Computed properties of RbK3Bi8 (P-4m2)

RbK3Bi8 was derived from CsBi2 (Fd-3m) by replacing Cs by K, then replacing 25% of the K by Rb in an ordered pattern.

PBEsol: plane-wave DFT (Quantum ESPRESSO), gave the structure
PET-MAD-S 1.6: machine-learned potential, relaxed for itself

Computing times, on virtual CPUs of a shared server
Method | k-points | One run
PBEsol (Quantum ESPRESSO) | 5×5×4 | 2.9 min on 8 CPUs
r2SCAN+D3(BJ) (VASP) | 5×5×4 | not given
PET-MAD-S 1.6 | n/a | under 1 s on 1 CPU
One run is the wall time to compute the 12-atom cell from scratch, at fixed geometry with those k-points, plus any analysis of its bands, orbitals and charges, which differs between methods.

The density of states is a broadened average over interpolated bands, and can be 20% or more from the value at the Fermi level itself. The orbitals' densities at the program's own Fermi level add up to more than the PBEsol density of states. Two such values in three are over 10% too low, and some by half. The k-mesh alone changes the proportions of a cell here by 8.0%, so axial ratios and single lattice constants are uncertain by about that much.

The crystal is tetragonal, P-4m2 (No. 115), with a = 6.550 Å, c = 9.860 Å. Its sites are Rb 1a (0, 0, 0); K 1c (1/2, 1/2, 1/2), 2g (1/2, 0, 0.251); Bi 4j (0, 0.252, 0.376), 4k (0.253, 1/2, 0.127).

Method | Formation energy (eV/atom) | Volume per atom (Å³) | Bulk modulus (GPa) | Density of states within 0.4 eV of E_F (states/eV per atom)
PBEsol | −0.313 | 35.25 | n/a | 0.49
PET-MAD-S 1.6 | −0.363 | 36.25 | 31 | n/a

It has no band gap in PBEsol, and the states at the Fermi level are mainly Bi p.

At 0 K, PET-MAD-S 1.6 finds no imaginary vibration in a supercell of 48 atoms.